Orthorhombic VZr2CN2 from first principles

This crystal was built from HfZr2CN2 (Immm; itself made from ZrN by substitution) by replacing Hf by V.

Method
PBE: plane-wave DFT (Quantum ESPRESSO), gave the structure
PET-OMat-S: machine-learned potential, relaxed for itself
revPBE: all-electron DFT (FLEUR), at the PBE geometry

Computing times, on virtual CPUs of a shared server
Method | k-points | One run
PBE (Quantum ESPRESSO) | 12×12×12 | 4 min on 16 CPUs
revPBE (FLEUR) | 12×12×12 | not given
PET-OMat-S | n/a | under 1 s on 1 CPU
One run is the wall time to compute the 6-atom cell from scratch, at fixed geometry with those k-points, plus any analysis of its bands, orbitals and charges, which differs between methods.

The density of states is a broadened average over interpolated bands, and can be 20% or more from the value at the Fermi level itself. The formation energy's elemental references include diamond-cubic C. The spins were started parallel, and another order may lie lower.

Structure
The crystal is orthorhombic (Immm). Its primitive cell in fractional coordinates:
a, b, c = 3.212, 4.436, 5.509 Å; α, β, γ = 113.74°, 106.95°, 90°
C 0 0 0
N 0.6617 0.6617 0.3233
N 0.3383 0.3383 0.6767
Zr 0.3359 0.8359 0.6718
Zr 0.6641 0.1641 0.3282
V 0 0.5 0

Properties
Property | Method and value
Formation energy (eV/atom) | PBE gives −1.185, PET-OMat-S gives −1.230
Spin moment per atom (μB) | PBE gives 0.02, revPBE gives 0.17
Volume per atom (Å³) | PBE gives 11.35, PET-OMat-S gives 11.39
Bulk modulus (GPa) | PET-OMat-S gives 227
Density of states at E_F (states/eV per atom) | PBE gives 0.50, revPBE gives 0.54

It has no band gap in PBE, and the states at the Fermi level are mainly V d.

Stability
At 0 K, PET-OMat-S finds it unstable, with imaginary vibration in a supercell of 24 atoms (down to 136i cm⁻¹).